Relaxed structures: Mo2SSe2Te

In Mo2SSe2Te, every Mo atom was replaced by Ti or Zr. Each began in the structure of Mo2SSe2Te, and the atoms and the lattice relaxed within its symmetry.

Mo2SSe2Te (P3m1), relaxed in r2SCAN+D3(BJ):
{"group": "P3m1", "cell": {"a": 3.325, "c": 26.198}, "sites": [["Mo", "1a", 0, 0, 0.1153], ["Mo", "1a", 0, 0, 0.6324], ["Mo", "1b", "1/3", "2/3", 0.3689], ["Mo", "1b", "1/3", "2/3", 0.879], ["S", "1a", 0, 0, 0.3121], ["S", "1b", "1/3", "2/3", 0.0592], ["Se", "1a", 0, 0, 0.4322], ["Se", "1a", 0, 0, 0.8161], ["Se", "1a", 0, 0, 0.9418], ["Se", "1b", "1/3", "2/3", 0.6948], ["Te", "1b", "1/3", "2/3", 0.1879], ["Te", "1b", "1/3", "2/3", 0.5603]]}

Mo2SSe2Te (P3m1), relaxed in PBE+D3(BJ):
{"group": "P3m1", "cell": {"a": 3.299, "c": 25.583}, "sites": [["Mo", "1a", 0, 0, 0.1159], ["Mo", "1a", 0, 0, 0.6315], ["Mo", "1b", "1/3", "2/3", 0.369], ["Mo", "1b", "1/3", "2/3", 0.8787], ["S", "1a", 0, 0, 0.3104], ["S", "1b", "1/3", "2/3", 0.0581], ["Se", "1a", 0, 0, 0.4347], ["Se", "1a", 0, 0, 0.8136], ["Se", "1a", 0, 0, 0.9438], ["Se", "1b", "1/3", "2/3", 0.6962], ["Te", "1b", "1/3", "2/3", 0.1912], ["Te", "1b", "1/3", "2/3", 0.5569]]}

Ti2SSe2Te (P3m1), relaxed in r2SCAN+D3(BJ):
{"group": "P3m1", "cell": {"a": 3.5, "c": 25.825}, "sites": [["S", "1a", 0, 0, 0.3138], ["S", "1b", "1/3", "2/3", 0.0612], ["Se", "1a", 0, 0, 0.4315], ["Se", "1a", 0, 0, 0.817], ["Se", "1a", 0, 0, 0.9404], ["Se", "1b", "1/3", "2/3", 0.694], ["Te", "1b", "1/3", "2/3", 0.1867], ["Te", "1b", "1/3", "2/3", 0.5617], ["Ti", "1a", 0, 0, 0.1115], ["Ti", "1a", 0, 0, 0.636], ["Ti", "1b", "1/3", "2/3", 0.3675], ["Ti", "1b", "1/3", "2/3", 0.8788]]}

Ti2SSe2Te (P3m1), relaxed in PBE+D3(BJ):
{"group": "P3m1", "cell": {"a": 3.455, "c": 25.093}, "sites": [["S", "1a", 0, 0, 0.3117], ["S", "1b", "1/3", "2/3", 0.0587], ["Se", "1a", 0, 0, 0.4338], ["Se", "1a", 0, 0, 0.8149], ["Se", "1a", 0, 0, 0.9432], ["Se", "1b", "1/3", "2/3", 0.6967], ["Te", "1b", "1/3", "2/3", 0.1898], ["Te", "1b", "1/3", "2/3", 0.5578], ["Ti", "1a", 0, 0, 0.111], ["Ti", "1a", 0, 0, 0.636], ["Ti", "1b", "1/3", "2/3", 0.3673], ["Ti", "1b", "1/3", "2/3", 0.8791]]}

Zr2SSe2Te (P3m1), relaxed in r2SCAN+D3(BJ):
{"group": "P3m1", "cell": {"a": 3.714, "c": 26.292}, "sites": [["S", "1a", 0, 0, 0.3121], ["S", "1b", "1/3", "2/3", 0.06], ["Se", "1a", 0, 0, 0.4331], ["Se", "1a", 0, 0, 0.8155], ["Se", "1a", 0, 0, 0.9422], ["Se", "1b", "1/3", "2/3", 0.6949], ["Te", "1b", "1/3", "2/3", 0.1888], ["Te", "1b", "1/3", "2/3", 0.5595], ["Zr", "1a", 0, 0, 0.1128], ["Zr", "1a", 0, 0, 0.6344], ["Zr", "1b", "1/3", "2/3", 0.368], ["Zr", "1b", "1/3", "2/3", 0.8788]]}

Zr2SSe2Te (P3m1), held on the lattice of Mo2SSe2Te, relaxed in r2SCAN+D3(BJ):
{"group": "P3m1", "cell": {"a": 3.325, "c": 26.194}, "sites": [["S", "1a", 0, 0, 0.3077], ["S", "1b", "1/3", "2/3", 0.0508], ["Se", "1a", 0, 0, 0.4372], ["Se", "1a", 0, 0, 0.8112], ["Se", "1a", 0, 0, 0.9463], ["Se", "1b", "1/3", "2/3", 0.7039], ["Te", "1b", "1/3", "2/3", 0.1952], ["Te", "1b", "1/3", "2/3", 0.5525], ["Zr", "1a", 0, 0, 0.1101], ["Zr", "1a", 0, 0, 0.6376], ["Zr", "1b", "1/3", "2/3", 0.3685], ["Zr", "1b", "1/3", "2/3", 0.8789]]}

Zr2SSe2Te (P3m1), held on the lattice of Mo2SSe2Te, relaxed in PBE+D3(BJ):
{"group": "P3m1", "cell": {"a": 3.299, "c": 25.575}, "sites": [["S", "1a", 0, 0, 0.3054], ["S", "1b", "1/3", "2/3", 0.0487], ["Se", "1a", 0, 0, 0.4395], ["Se", "1a", 0, 0, 0.8088], ["Se", "1a", 0, 0, 0.9492], ["Se", "1b", "1/3", "2/3", 0.706], ["Te", "1b", "1/3", "2/3", 0.1983], ["Te", "1b", "1/3", "2/3", 0.5494], ["Zr", "1a", 0, 0, 0.1102], ["Zr", "1a", 0, 0, 0.6371], ["Zr", "1b", "1/3", "2/3", 0.3682], ["Zr", "1b", "1/3", "2/3", 0.8792]]}
